Relaxed structures: MgSc2InN

In MgSc2InN, one N atom in 8 was replaced by C or O. All runs used one cell of 40 atoms, in which the atoms and the lattice relaxed.

MgSc2InN (P4/mmm), relaxed in r2SCAN:
{"group": "P4/mmm", "cell": {"a": 4.452, "c": 4.344}, "sites": [["In", "1c", 0.5, 0.5, 0], ["Mg", "1a", 0, 0, 0], ["N", "1b", 0, 0, 0.5], ["Sc", "2e", 0, 0.5, 0.5]]}

MgSc2InN (P4/mmm), relaxed in HSE06:
{"group": "P4/mmm", "cell": {"a": 4.443, "c": 4.356}, "sites": [["In", "1c", 0.5, 0.5, 0], ["Mg", "1a", 0, 0, 0], ["N", "1b", 0, 0, 0.5], ["Sc", "2e", 0, 0.5, 0.5]]}

MgSc2InN (P4/mmm), relaxed in HSEsol:
{"group": "P4/mmm", "cell": {"a": 4.409, "c": 4.319}, "sites": [["In", "1c", 0.5, 0.5, 0], ["Mg", "1a", 0, 0, 0], ["N", "1b", 0, 0, 0.5], ["Sc", "2e", 0, 0.5, 0.5]]}

C substituting for N in MgSc2InN (P4/mmm), 1 in 8, relaxed in r2SCAN:
{"group": "I4/mmm", "cell": {"a": 8.921, "c": 17.455}, "sites": [["C", "2a", 0, 0, 0], ["In", "16m", 0.2489, 0.2489, 0.3746], ["Mg", "4e", 0, 0, 0.1253], ["Mg", "4e", 0, 0, 0.3747], ["Mg", "8g", 0, 0.5, 0.1249], ["N", "2b", 0, 0, 0.5], ["N", "4c", 0, 0.5, 0], ["N", "4d", 0, 0.5, 0.25], ["N", "4e", 0, 0, 0.2494], ["Sc", "8i", 0, 0.2504, 0], ["Sc", "8j", 0, 0.2498, 0.5], ["Sc", "16n", 0, 0.2501, 0.2498]]}

C substituting for N in MgSc2InN (P4/mmm), 1 in 8, relaxed in PBEsol:
{"group": "I4/mmm", "cell": {"a": 8.841, "c": 17.414}, "sites": [["C", "2a", 0, 0, 0], ["In", "16m", 0.249, 0.249, 0.3747], ["Mg", "4e", 0, 0, 0.1253], ["Mg", "4e", 0, 0, 0.3747], ["Mg", "8g", 0, 0.5, 0.1249], ["N", "2b", 0, 0, 0.5], ["N", "4c", 0, 0.5, 0], ["N", "4d", 0, 0.5, 0.25], ["N", "4e", 0, 0, 0.2494], ["Sc", "8i", 0, 0.2509, 0], ["Sc", "8j", 0, 0.2496, 0.5], ["Sc", "16n", 0, 0.2501, 0.2498]]}

C substituting for N in MgSc2InN (P4/mmm), 1 in 8, relaxed in HSE06:
{"group": "I4/mmm", "cell": {"a": 8.904, "c": 17.491}, "sites": [["C", "2a", 0, 0, 0], ["In", "16m", 0.2488, 0.2488, 0.3746], ["Mg", "4e", 0, 0, 0.125], ["Mg", "4e", 0, 0, 0.3746], ["Mg", "8g", 0, 0.5, 0.1249], ["N", "2b", 0, 0, 0.5], ["N", "4c", 0, 0.5, 0], ["N", "4d", 0, 0.5, 0.25], ["N", "4e", 0, 0, 0.2491], ["Sc", "8i", 0, 0.2504, 0], ["Sc", "8j", 0, 0.2498, 0.5], ["Sc", "16n", 0, 0.25, 0.2497]]}

C substituting for N in MgSc2InN (P4/mmm), 1 in 8, relaxed in HSEsol:
{"group": "I4/mmm", "cell": {"a": 8.837, "c": 17.345}, "sites": [["C", "2a", 0, 0, 0], ["In", "16m", 0.2489, 0.2489, 0.3746], ["Mg", "4e", 0, 0, 0.1251], ["Mg", "4e", 0, 0, 0.3746], ["Mg", "8g", 0, 0.5, 0.1249], ["N", "2b", 0, 0, 0.5], ["N", "4c", 0, 0.5, 0], ["N", "4d", 0, 0.5, 0.25], ["N", "4e", 0, 0, 0.2492], ["Sc", "8i", 0, 0.2505, 0], ["Sc", "8j", 0, 0.2498, 0.5], ["Sc", "16n", 0, 0.25, 0.2497]]}

O substituting for N in MgSc2InN (P4/mmm), 1 in 8, relaxed in r2SCAN:
{"group": "I4/mmm", "cell": {"a": 8.893, "c": 17.409}, "sites": [["In", "16m", 0.2489, 0.2489, 0.1246], ["Mg", "4e", 0, 0, 0.1267], ["Mg", "4e", 0, 0, 0.3753], ["Mg", "8g", 0, 0.5, 0.1254], ["N", "2b", 0, 0, 0.5], ["N", "4c", 0, 0.5, 0], ["N", "4d", 0, 0.5, 0.25], ["N", "4e", 0, 0, 0.251], ["O", "2a", 0, 0, 0], ["Sc", "8i", 0, 0.2543, 0], ["Sc", "8j", 0, 0.2495, 0.5], ["Sc", "16n", 0, 0.2501, 0.2505]]}

O substituting for N in MgSc2InN (P4/mmm), 1 in 8, relaxed in PBEsol:
{"group": "I4/mmm", "cell": {"a": 8.821, "c": 17.342}, "sites": [["In", "16m", 0.249, 0.249, 0.1246], ["Mg", "4e", 0, 0, 0.1267], ["Mg", "4e", 0, 0, 0.3753], ["Mg", "8g", 0, 0.5, 0.1254], ["N", "2b", 0, 0, 0.5], ["N", "4c", 0, 0.5, 0], ["N", "4d", 0, 0.5, 0.25], ["N", "4e", 0, 0, 0.251], ["O", "2a", 0, 0, 0], ["Sc", "8i", 0, 0.254, 0], ["Sc", "8j", 0, 0.2496, 0.5], ["Sc", "16n", 0, 0.2501, 0.2505]]}

O substituting for N in MgSc2InN (P4/mmm), 1 in 8, relaxed in HSE06:
{"group": "I4/mmm", "cell": {"a": 8.874, "c": 17.462}, "sites": [["In", "16m", 0.2488, 0.2488, 0.1245], ["Mg", "4e", 0, 0, 0.1269], ["Mg", "4e", 0, 0, 0.3754], ["Mg", "8g", 0, 0.5, 0.1254], ["N", "2b", 0, 0, 0.5], ["N", "4c", 0, 0.5, 0], ["N", "4d", 0, 0.5, 0.25], ["N", "4e", 0, 0, 0.2512], ["O", "2a", 0, 0, 0], ["Sc", "8i", 0, 0.2544, 0], ["Sc", "8j", 0, 0.2495, 0.5], ["Sc", "16n", 0, 0.2502, 0.2506]]}

O substituting for N in MgSc2InN (P4/mmm), 1 in 8, relaxed in HSEsol:
{"group": "I4/mmm", "cell": {"a": 8.805, "c": 17.31}, "sites": [["In", "16m", 0.2488, 0.2488, 0.1245], ["Mg", "4e", 0, 0, 0.1268], ["Mg", "4e", 0, 0, 0.3754], ["Mg", "8g", 0, 0.5, 0.1254], ["N", "2b", 0, 0, 0.5], ["N", "4c", 0, 0.5, 0], ["N", "4d", 0, 0.5, 0.25], ["N", "4e", 0, 0, 0.2511], ["O", "2a", 0, 0, 0], ["Sc", "8i", 0, 0.254, 0], ["Sc", "8j", 0, 0.2496, 0.5], ["Sc", "16n", 0, 0.2502, 0.2506]]}
